Computed properties of Pb2AsI (Amm2)

The starting structure is that of SnS (Cmcm), with Sn replaced by Pb and S replaced by equal parts of As and I in one ordered arrangement.

How was it computed?
We optimised the atoms and lattice with plane-wave rev-vdW-DF2 in VASP, keeping the symmetry. We then ran the hybrid HSE06@PBE (GPAW) and GLLB-SC (GPAW) on the result.

Computing times, on virtual CPUs of a shared server
Method | k-points | One run
rev-vdW-DF2 (VASP) | 7×7×7 | not given
GLLB-SC (GPAW) | 7×7×7 | 2 min on 2 CPUs
HSE06@PBE (GPAW) | 4×4×4 | 4 min on 2 CPUs
One run is the wall time to compute the 4-atom cell from scratch, at fixed geometry with those k-points, plus any analysis of its bands, orbitals and charges, which differs between methods.

A machine-learned potential finds that this structure, once disturbed, distorts and gains at least 23 meV per atom. Spin-orbit coupling is left out of the properties listed below, though the crystal holds I and Pb. The formation energy's elemental references include the I2 molecule.

Where are the atoms?
The crystal is orthorhombic (Amm2). Its primitive cell in POSCAR format:
Pb2AsI
1.0
4.5748 0 0
0 2.2423 6.4294
0 -2.2423 6.4294
As I Pb
1 1 2
Direct
0.5 0.3628 0.3628
0 0.6115 0.6115
0.5 0.1534 0.1534
0 0.8723 0.8723

What is known of its stability?
At 0 K, local-orbital LDA in the program CP2K finds it unstable, with imaginary vibration at the zone centre (down to 61i cm⁻¹).

What does the calculation predict?
Band gap (eV): rev-vdW-DF2 gives 0.18, HSE06@PBE gives 0.50, GLLB-SC gives 0.71
Formation energy (eV/atom): rev-vdW-DF2 gives −0.200
Volume per atom (Å³): rev-vdW-DF2 gives 32.98
Harmonic-mean electron mass (m_e): GLLB-SC gives 0.179

Local-orbital LDA in the program CP2K disagrees on the volume per atom, giving 30.49 Å³.